Relaxed structures: Ba3Al5

In Ba3Al5, one Al atom in 20 (3-fold site) was replaced by Ga, Ge or In. All runs used one cell of 32 atoms, in which the atoms and the lattice relaxed.

Ba3Al5 (P63/mmc), relaxed in r2SCAN+SOC:
{"group": "P6_3/mmc", "cell": {"a": 6.025, "c": 14.907}, "sites": [["Al", "4f", "1/3", "2/3", 0.6149], ["Al", "6h", 0.1576, 0.3152, 0.75], ["Ba", "2a", 0, 0, 0], ["Ba", "4f", "1/3", "2/3", 0.1262]]}

Ba3Al5 (P63/mmc), relaxed in HSE06:
{"group": "P6_3/mmc", "cell": {"a": 6.017, "c": 14.893}, "sites": [["Al", "4f", "1/3", "2/3", 0.1142], ["Al", "6h", 0.1577, 0.3154, 0.25], ["Ba", "2a", 0, 0, 0], ["Ba", "4f", "1/3", "2/3", 0.6268]]}

Ba3Al5 (P63/mmc), relaxed in HSE03:
{"group": "P6_3/mmc", "cell": {"a": 6.021, "c": 14.888}, "sites": [["Al", "4f", "1/3", "2/3", 0.6141], ["Al", "6h", 0.1575, 0.315, 0.75], ["Ba", "2a", 0, 0, 0], ["Ba", "4f", "1/3", "2/3", 0.1267]]}

Ga substituting for Al (3-fold site) in Ba3Al5 (P63/mmc), 1 in 20, relaxed in r2SCAN:
32
Lattice="6.0136 0 0 -3.0068 5.208 0 0 0 29.7996" pbc="T T T"
Ba 0 0 0.029
Al 3.007 1.736 1.727
Ba 0 3.472 1.898
Al 1.421 0.821 3.745
Al 4.592 0.821 3.745
Al 3.007 3.567 3.745
Ba 0 3.472 5.618
Al 3.007 1.736 5.751
Ba 0 0 7.505
Ga 0 3.472 9.143
Ba 3.007 1.736 9.305
Al 0 1.652 11.139
Al -1.576 4.382 11.139
Al 1.576 4.382 11.139
Ba 3.007 1.736 12.996
Al 0 3.472 13.163
Ba 0 0 14.902
Al 3.007 1.736 16.595
Ba 0 3.472 16.765
Al 1.423 0.822 18.614
Al 4.59 0.822 18.614
Al 3.007 3.564 18.614
Ba 0 3.472 20.464
Al 3.007 1.736 20.632
Ba 0 0 22.35
Al 0 3.472 24.062
Ba 3.007 1.736 24.232
Al 0 1.644 26.08
Al -1.583 4.386 26.08
Al 1.583 4.386 26.08
Ba 3.007 1.736 27.929
Al 0 3.472 28.099

Ga substituting for Al (3-fold site) in Ba3Al5 (P63/mmc), 1 in 20, relaxed in PBEsol:
32
Lattice="5.9306 0 0 -2.9653 5.1361 0 0 0 29.2483" pbc="T T T"
Ba 0 0 0.025
Al 2.965 1.712 1.633
Ba 0 3.424 1.873
Al 1.407 0.812 3.673
Al 4.524 0.812 3.673
Al 2.965 3.511 3.673
Ba 0 3.424 5.501
Al 2.965 1.712 5.7
Ba 0 0 7.361
Ga 0 3.424 8.922
Ba 2.965 1.712 9.146
Al 0 1.633 10.936
Al -1.551 4.319 10.936
Al 1.551 4.319 10.936
Ba 2.965 1.712 12.746
Al 0 3.424 12.98
Ba 0 0 14.628
Al 2.965 1.712 16.229
Ba 0 3.424 16.467
Al 1.409 0.814 18.27
Al 4.521 0.814 18.27
Al 2.965 3.509 18.27
Ba 0 3.424 20.073
Al 2.965 1.712 20.311
Ba 0 0 21.937
Al 0 3.424 23.555
Ba 2.965 1.712 23.795
Al 0 1.628 25.597
Al -1.556 4.322 25.597
Al 1.556 4.322 25.597
Ba 2.965 1.712 27.399
Al 0 3.424 27.639

Ga substituting for Al (3-fold site) in Ba3Al5 (P63/mmc), 1 in 20, relaxed in r2SCAN+SOC:
32
Lattice="6.013 0 0 -3.0065 5.2074 0 0 0 29.7976" pbc="T T T"
Ba 0 0 0.029
Al 3.007 1.736 1.726
Ba 0 3.472 1.898
Al 1.421 0.821 3.744
Al 4.592 0.821 3.744
Al 3.007 3.566 3.744
Ba 0 3.472 5.617
Al 3.007 1.736 5.751
Ba 0 0 7.505
Ga 0 3.472 9.141
Ba 3.007 1.736 9.305
Al 0 1.652 11.138
Al -1.576 4.381 11.138
Al 1.576 4.381 11.138
Ba 3.007 1.736 12.996
Al 0 3.472 13.162
Ba 0 0 14.901
Al 3.007 1.736 16.594
Ba 0 3.472 16.764
Al 1.423 0.822 18.613
Al 4.59 0.822 18.613
Al 3.007 3.564 18.613
Ba 0 3.472 20.462
Al 3.007 1.736 20.631
Ba 0 0 22.349
Al 0 3.472 24.059
Ba 3.007 1.736 24.23
Al 0 1.644 26.078
Al -1.583 4.385 26.078
Al 1.583 4.385 26.078
Ba 3.007 1.736 27.927
Al 0 3.472 28.097

Ga substituting for Al (3-fold site) in Ba3Al5 (P63/mmc), 1 in 20, relaxed in HSE06:
32
Lattice="6.0083 0 0 -3.0042 5.2034 0 0 0 29.7642" pbc="T T T"
Ba 0 0 0.023
Al 3.004 1.734 1.71
Ba 0 3.469 1.902
Al 1.421 0.821 3.735
Al 4.587 0.821 3.735
Al 3.004 3.562 3.735
Ba 0 3.469 5.59
Al 3.004 1.734 5.751
Ba 0 0 7.481
Ga 0 3.469 9.122
Ba 3.004 1.734 9.31
Al 0 1.649 11.134
Al -1.576 4.379 11.134
Al 1.576 4.379 11.134
Ba 3.004 1.734 12.977
Al 0 3.469 13.163
Ba 0 0 14.89
Al 3.004 1.734 16.569
Ba 0 3.469 16.759
Al 1.422 0.821 18.594
Al 4.586 0.821 18.594
Al 3.004 3.561 18.594
Ba 0 3.469 20.431
Al 3.004 1.734 20.619
Ba 0 0 22.325
Al 0 3.469 24.022
Ba 3.004 1.734 24.213
Al 0 1.643 26.048
Al -1.581 4.382 26.048
Al 1.581 4.382 26.048
Ba 3.004 1.734 27.883
Al 0 3.469 28.074

Ga substituting for Al (3-fold site) in Ba3Al5 (P63/mmc), 1 in 20, relaxed in HSE03:
32
Lattice="6.0123 0 0 -3.0061 5.2068 0 0 0 29.7594" pbc="T T T"
Ba 0 0 0.022
Al 3.006 1.736 1.708
Ba 0 3.471 1.899
Al 1.421 0.82 3.735
Al 4.592 0.82 3.735
Al 3.006 3.566 3.735
Ba 0 3.471 5.59
Al 3.006 1.736 5.752
Ba 0 0 7.476
Ga 0 3.471 9.118
Ba 3.006 1.736 9.307
Al 0 1.648 11.133
Al -1.579 4.383 11.133
Al 1.579 4.383 11.133
Ba 3.006 1.736 12.977
Al 0 3.471 13.163
Ba 0 0 14.888
Al 3.006 1.736 16.565
Ba 0 3.471 16.754
Al 1.422 0.821 18.592
Al 4.59 0.821 18.592
Al 3.006 3.565 18.592
Ba 0 3.471 20.43
Al 3.006 1.736 20.618
Ba 0 0 22.321
Al 0 3.471 24.017
Ba 3.006 1.736 24.207
Al 0 1.642 26.043
Al -1.584 4.386 26.043
Al 1.584 4.386 26.043
Ba 3.006 1.736 27.881
Al 0 3.471 28.071

Ge substituting for Al (3-fold site) in Ba3Al5 (P63/mmc), 1 in 20, relaxed in r2SCAN:
32
Lattice="6.0006 0 0 -3.0003 5.1967 0 0 0 29.8246" pbc="T T T"
Ba 0 0 0.046
Al 3 1.732 1.744
Ba 0 3.464 1.907
Al 1.416 0.818 3.762
Al 4.584 0.818 3.762
Al 3 3.561 3.762
Ba 0 3.464 5.658
Al 3 1.732 5.764
Ba 0 0 7.373
Ge 0 3.464 9.105
Ba 3 1.732 9.262
Al 0 1.652 11.103
Al -1.57 4.371 11.103
Al 1.57 4.371 11.103
Ba 3 1.732 12.992
Al 0 3.464 13.147
Ba 0 0 15.13
Al 3 1.732 16.615
Ba 0 3.464 16.765
Al 1.42 0.82 18.632
Al 4.581 0.82 18.632
Al 3 3.557 18.632
Ba 0 3.464 20.491
Al 3 1.732 20.649
Ba 0 0 22.385
Al 0 3.464 24.083
Ba 3 1.732 24.258
Al 0 1.645 26.108
Al -1.576 4.374 26.108
Al 1.576 4.374 26.108
Ba 3 1.732 27.96
Al 0 3.464 28.134

Ge substituting for Al (3-fold site) in Ba3Al5 (P63/mmc), 1 in 20, relaxed in PBEsol:
32
Lattice="5.9171 0 0 -2.9585 5.1243 0 0 0 29.2924" pbc="T T T"
Ba 0 0 0.041
Al 2.959 1.708 1.646
Ba 0 3.416 1.88
Al 1.403 0.81 3.689
Al 4.514 0.81 3.689
Al 2.959 3.504 3.689
Ba 0 3.416 5.545
Al 2.959 1.708 5.71
Ba 0 0 7.243
Ge 0 3.416 8.904
Ba 2.959 1.708 9.112
Al 0 1.634 10.916
Al -1.543 4.307 10.916
Al 1.543 4.307 10.916
Ba 2.959 1.708 12.752
Al 0 3.416 12.982
Ba 0 0 14.846
Al 2.959 1.708 16.257
Ba 0 3.416 16.478
Al 1.407 0.813 18.299
Al 4.51 0.813 18.299
Al 2.959 3.499 18.299
Ba 0 3.416 20.111
Al 2.959 1.708 20.341
Ba 0 0 21.99
Al 0 3.416 23.593
Ba 2.959 1.708 23.835
Al 0 1.628 25.64
Al -1.549 4.31 25.64
Al 1.549 4.31 25.64
Ba 2.959 1.708 27.447
Al 0 3.416 27.689

Ge substituting for Al (3-fold site) in Ba3Al5 (P63/mmc), 1 in 20, relaxed in r2SCAN+SOC:
32
Lattice="5.9999 0 0 -2.9999 5.1961 0 0 0 29.8238" pbc="T T T"
Ba 0 0 0.047
Al 3 1.732 1.743
Ba 0 3.464 1.907
Al 1.416 0.818 3.762
Al 4.584 0.818 3.762
Al 3 3.561 3.762
Ba 0 3.464 5.658
Al 3 1.732 5.764
Ba 0 0 7.373
Ge 0 3.464 9.105
Ba 3 1.732 9.262
Al 0 1.652 11.102
Al -1.569 4.37 11.102
Al 1.569 4.37 11.102
Ba 3 1.732 12.992
Al 0 3.464 13.147
Ba 0 0 15.129
Al 3 1.732 16.614
Ba 0 3.464 16.764
Al 1.42 0.82 18.631
Al 4.58 0.82 18.631
Al 3 3.557 18.631
Ba 0 3.464 20.491
Al 3 1.732 20.649
Ba 0 0 22.384
Al 0 3.464 24.081
Ba 3 1.732 24.257
Al 0 1.645 26.108
Al -1.575 4.373 26.108
Al 1.575 4.373 26.108
Ba 3 1.732 27.959
Al 0 3.464 28.134

Ge substituting for Al (3-fold site) in Ba3Al5 (P63/mmc), 1 in 20, relaxed in HSE06:
32
Lattice="5.9954 0 0 -2.9977 5.1921 0 0 0 29.7696" pbc="T T T"
Ba 0 0 0.046
Al 2.998 1.731 1.728
Ba 0 3.461 1.913
Al 1.415 0.817 3.754
Al 4.58 0.817 3.754
Al 2.998 3.558 3.754
Ba 0 3.461 5.635
Al 2.998 1.731 5.762
Ba 0 0 7.368
Ge 0 3.461 9.089
Ba 2.998 1.731 9.255
Al 0 1.644 11.083
Al -1.574 4.37 11.083
Al 1.574 4.37 11.083
Ba 2.998 1.731 12.961
Al 0 3.461 13.128
Ba 0 0 15.102
Al 2.998 1.731 16.574
Ba 0 3.461 16.745
Al 1.418 0.819 18.596
Al 4.577 0.819 18.596
Al 2.998 3.554 18.596
Ba 0 3.461 20.443
Al 2.998 1.731 20.621
Ba 0 0 22.343
Al 0 3.461 24.026
Ba 2.998 1.731 24.223
Al 0 1.644 26.059
Al -1.574 4.37 26.059
Al 1.574 4.37 26.059
Ba 2.998 1.731 27.897
Al 0 3.461 28.092

Ge substituting for Al (3-fold site) in Ba3Al5 (P63/mmc), 1 in 20, relaxed in HSE03:
32
Lattice="5.9996 0 0 -2.9998 5.1958 0 0 0 29.7639" pbc="T T T"
Ba 0 0 0.043
Al 3 1.732 1.726
Ba 0 3.464 1.91
Al 1.415 0.817 3.752
Al 4.585 0.817 3.752
Al 3 3.562 3.752
Ba 0 3.464 5.634
Al 3 1.732 5.761
Ba 0 0 7.357
Ge 0 3.464 9.086
Ba 3 1.732 9.253
Al 0 1.646 11.083
Al -1.574 4.373 11.083
Al 1.574 4.373 11.083
Ba 3 1.732 12.961
Al 0 3.464 13.132
Ba 0 0 15.099
Al 3 1.732 16.569
Ba 0 3.464 16.741
Al 1.418 0.819 18.594
Al 4.581 0.819 18.594
Al 3 3.558 18.594
Ba 0 3.464 20.441
Al 3 1.732 20.619
Ba 0 0 22.339
Al 0 3.464 24.021
Ba 3 1.732 24.217
Al 0 1.643 26.054
Al -1.577 4.375 26.054
Al 1.577 4.375 26.054
Ba 3 1.732 27.894
Al 0 3.464 28.087

In substituting for Al (3-fold site) in Ba3Al5 (P63/mmc), 1 in 20, relaxed in r2SCAN:
32
Lattice="6.0397 0 0 -3.0199 5.2305 0 0 0 29.8922" pbc="T T T"
Al 3.02 1.744 1.695
Ba 0 3.487 1.849
Al 1.422 0.821 3.697
Al 4.618 0.821 3.697
Al 3.02 3.589 3.697
Ba 0 3.487 5.525
Al 3.02 1.744 5.708
Ba 0 0 7.321
In 0 3.487 9.092
Ba 3.02 1.744 9.381
Al 0 1.633 11.281
Al -1.606 4.414 11.281
Al 1.606 4.414 11.281
Ba 3.02 1.744 13.1
Al 0 3.487 13.274
Ba 0 0 15.012
Al 3.02 1.744 16.707
Ba 0 3.487 16.868
Al 1.423 0.821 18.711
Al 4.617 0.821 18.711
Al 3.02 3.588 18.711
Ba 0 3.487 20.554
Al 3.02 1.744 20.717
Ba 0 0 22.428
Al 0 3.487 24.145
Ba 3.02 1.744 24.308
Al 0 1.643 26.151
Al -1.597 4.409 26.151
Al 1.597 4.409 26.151
Ba 3.02 1.744 27.994
Al 0 3.487 28.157
Ba 0 0 29.866

In substituting for Al (3-fold site) in Ba3Al5 (P63/mmc), 1 in 20, relaxed in PBEsol:
32
Lattice="5.9523 0 0 -2.9761 5.1548 0 0 0 29.3618" pbc="T T T"
Al 2.976 1.718 1.601
Ba 0 3.437 1.827
Al 1.411 0.815 3.632
Al 4.541 0.815 3.632
Al 2.976 3.526 3.632
Ba 0 3.437 5.411
Al 2.976 1.718 5.673
Ba 0 0 7.186
In 0 3.437 8.875
Ba 2.976 1.718 9.232
Al 0 1.621 11.081
Al -1.572 4.344 11.081
Al 1.572 4.344 11.081
Ba 2.976 1.718 12.856
Al 0 3.437 13.103
Ba 0 0 14.751
Al 2.976 1.718 16.348
Ba 0 3.437 16.582
Al 1.41 0.814 18.379
Al 4.542 0.814 18.379
Al 2.976 3.527 18.379
Ba 0 3.437 20.177
Al 2.976 1.718 20.41
Ba 0 0 22.032
Al 0 3.437 23.654
Ba 2.976 1.718 23.889
Al 0 1.628 25.685
Al -1.566 4.341 25.685
Al 1.566 4.341 25.685
Ba 2.976 1.718 27.484
Al 0 3.437 27.717
Ba 0 0 29.332

In substituting for Al (3-fold site) in Ba3Al5 (P63/mmc), 1 in 20, relaxed in r2SCAN+SOC:
32
Lattice="6.0389 0 0 -3.0194 5.2298 0 0 0 29.89" pbc="T T T"
Al 3.019 1.743 1.694
Ba 0 3.487 1.849
Al 1.422 0.821 3.697
Al 4.617 0.821 3.697
Al 3.019 3.588 3.697
Ba 0 3.487 5.525
Al 3.019 1.743 5.708
Ba 0 0 7.322
In 0 3.487 9.091
Ba 3.019 1.743 9.38
Al 0 1.633 11.279
Al -1.605 4.413 11.279
Al 1.605 4.413 11.279
Ba 3.019 1.743 13.099
Al 0 3.487 13.273
Ba 0 0 15.012
Al 3.019 1.743 16.705
Ba 0 3.487 16.866
Al 1.423 0.822 18.71
Al 4.616 0.822 18.71
Al 3.019 3.587 18.71
Ba 0 3.487 20.552
Al 3.019 1.743 20.715
Ba 0 0 22.426
Al 0 3.487 24.143
Ba 3.019 1.743 24.307
Al 0 1.643 26.149
Al -1.596 4.408 26.149
Al 1.596 4.408 26.149
Ba 3.019 1.743 27.993
Al 0 3.487 28.156
Ba 0 0 29.864

In substituting for Al (3-fold site) in Ba3Al5 (P63/mmc), 1 in 20, relaxed in HSE06:
32
Lattice="6.0316 0 0 -3.0158 5.2236 0 0 0 29.8671" pbc="T T T"
Al 3.016 1.741 1.681
Ba 0 3.482 1.856
Al 1.423 0.821 3.693
Al 4.609 0.821 3.693
Al 3.016 3.581 3.693
Ba 0 3.482 5.506
Al 3.016 1.741 5.716
Ba 0 0 7.314
In 0 3.482 9.077
Ba 3.016 1.741 9.387
Al 0 1.633 11.273
Al -1.602 4.407 11.273
Al 1.602 4.407 11.273
Ba 3.016 1.741 13.08
Al 0 3.482 13.275
Ba 0 0 15.001
Al 3.016 1.741 16.68
Ba 0 3.482 16.864
Al 1.423 0.822 18.695
Al 4.608 0.822 18.695
Al 3.016 3.58 18.695
Ba 0 3.482 20.526
Al 3.016 1.741 20.711
Ba 0 0 22.409
Al 0 3.482 24.112
Ba 3.016 1.741 24.298
Al 0 1.644 26.128
Al -1.592 4.402 26.128
Al 1.592 4.402 26.128
Ba 3.016 1.741 27.96
Al 0 3.482 28.145
Ba 0 0 29.839

In substituting for Al (3-fold site) in Ba3Al5 (P63/mmc), 1 in 20, relaxed in HSE03:
32
Lattice="6.0359 0 0 -3.0179 5.2272 0 0 0 29.8628" pbc="T T T"
Al 3.018 1.742 1.678
Ba 0 3.485 1.852
Al 1.422 0.821 3.692
Al 4.614 0.821 3.692
Al 3.018 3.585 3.692
Ba 0 3.485 5.505
Al 3.018 1.742 5.716
Ba 0 0 7.307
In 0 3.485 9.073
Ba 3.018 1.742 9.385
Al 0 1.632 11.274
Al -1.604 4.411 11.274
Al 1.604 4.411 11.274
Ba 3.018 1.742 13.082
Al 0 3.485 13.277
Ba 0 0 15.001
Al 3.018 1.742 16.678
Ba 0 3.485 16.86
Al 1.422 0.821 18.693
Al 4.613 0.821 18.693
Al 3.018 3.585 18.693
Ba 0 3.485 20.526
Al 3.018 1.742 20.71
Ba 0 0 22.406
Al 0 3.485 24.107
Ba 3.018 1.742 24.292
Al 0 1.643 26.124
Al -1.595 4.406 26.124
Al 1.595 4.406 26.124
Ba 3.018 1.742 27.958
Al 0 3.485 28.141
Ba 0 0 29.833
